Relaxed structures: InGa2AlP4

In InGa2AlP4, a fraction x of the Ga atoms was replaced by B. Every composition used one cell of 16 atoms with 4 of these sites, and the atoms and the lattice relaxed.

In2Ga3BAl2P8 (Pm), relaxed in PBEsol:
{"group": "Pm", "cell": {"a": 7.67, "b": 3.83, "c": 11.633, "beta": 109.19}, "sites": [["Al", "1b", 0.1419, 0.5, 0.2545], ["Al", "1b", 0.3855, 0.5, 0.7449], ["B", "1a", 0.4867, 0, 0.4945], ["Ga", "1a", 0.0079, 0, 0.5016], ["Ga", "1a", 0.2485, 0, 0.9901], ["Ga", "1a", 0.7568, 0, 0.0096], ["In", "1b", 0.6181, 0.5, 0.2621], ["In", "1b", 0.8511, 0.5, 0.7369], ["P", "1a", 0.2201, 0, 0.3833], ["P", "1a", 0.449, 0, 0.8728], ["P", "1a", 0.6731, 0, 0.4067], ["P", "1a", 0.9335, 0, 0.8808], ["P", "1b", 0.0754, 0.5, 0.6229], ["P", "1b", 0.2994, 0.5, 0.1125], ["P", "1b", 0.5266, 0.5, 0.5912], ["P", "1b", 0.8265, 0.5, 0.1354]]}

InGaBAlP4 (Pm), relaxed in r2SCAN:
{"group": "Pm", "cell": {"a": 7.529, "b": 3.747, "c": 11.49, "beta": 108.89}, "sites": [["Al", "1b", 0.1485, 0.5, 0.2464], ["Al", "1b", 0.3763, 0.5, 0.7531], ["B", "1a", 0.2449, 0, 0.9885], ["B", "1a", 0.4906, 0, 0.5008], ["Ga", "1a", 0.0042, 0, 0.493], ["Ga", "1a", 0.7571, 0, 0.0097], ["In", "1b", 0.6013, 0.5, 0.2533], ["In", "1b", 0.8667, 0.5, 0.7448], ["P", "1a", 0.2255, 0, 0.3798], ["P", "1a", 0.4261, 0, 0.887], ["P", "1a", 0.6683, 0, 0.4037], ["P", "1a", 0.9683, 0, 0.8944], ["P", "1b", 0.0741, 0.5, 0.6166], ["P", "1b", 0.287, 0.5, 0.088], ["P", "1b", 0.5331, 0.5, 0.6035], ["P", "1b", 0.8279, 0.5, 0.1374]]}

InGaBAlP4 (Pm), relaxed in PBEsol:
{"group": "Pm", "cell": {"a": 7.495, "b": 3.725, "c": 11.452, "beta": 108.88}, "sites": [["Al", "1b", 0.1504, 0.5, 0.2464], ["Al", "1b", 0.3773, 0.5, 0.7533], ["B", "1a", 0.2453, 0, 0.9881], ["B", "1a", 0.4914, 0, 0.5021], ["Ga", "1a", 0.0036, 0, 0.4915], ["Ga", "1a", 0.7576, 0, 0.0105], ["In", "1b", 0.598, 0.5, 0.253], ["In", "1b", 0.8662, 0.5, 0.7446], ["P", "1a", 0.2281, 0, 0.3807], ["P", "1a", 0.4264, 0, 0.8879], ["P", "1a", 0.6672, 0, 0.404], ["P", "1a", 0.9688, 0, 0.8947], ["P", "1b", 0.0739, 0.5, 0.6162], ["P", "1b", 0.285, 0.5, 0.0854], ["P", "1b", 0.5328, 0.5, 0.6024], ["P", "1b", 0.8279, 0.5, 0.1392]]}

In2GaB3Al2P8 (Pm), relaxed in PBEsol:
{"group": "Pm", "cell": {"a": 7.26, "b": 3.613, "c": 11.408, "beta": 108.55}, "sites": [["Al", "1b", 0.1061, 0.5, 0.2387], ["Al", "1b", 0.3638, 0.5, 0.7609], ["B", "1a", 0.0087, 0, 0.4949], ["B", "1a", 0.249, 0, 0.0072], ["B", "1a", 0.7464, 0, 0.9929], ["Ga", "1a", 0.4938, 0, 0.5021], ["In", "1b", 0.6329, 0.5, 0.2466], ["In", "1b", 0.8971, 0.5, 0.7512], ["P", "1a", 0.1629, 0, 0.3767], ["P", "1a", 0.4373, 0, 0.9004], ["P", "1a", 0.7283, 0, 0.4012], ["P", "1a", 0.9598, 0, 0.9067], ["P", "1b", 0.0688, 0.5, 0.5939], ["P", "1b", 0.294, 0.5, 0.1058], ["P", "1b", 0.5514, 0.5, 0.6328], ["P", "1b", 0.7996, 0.5, 0.088]]}
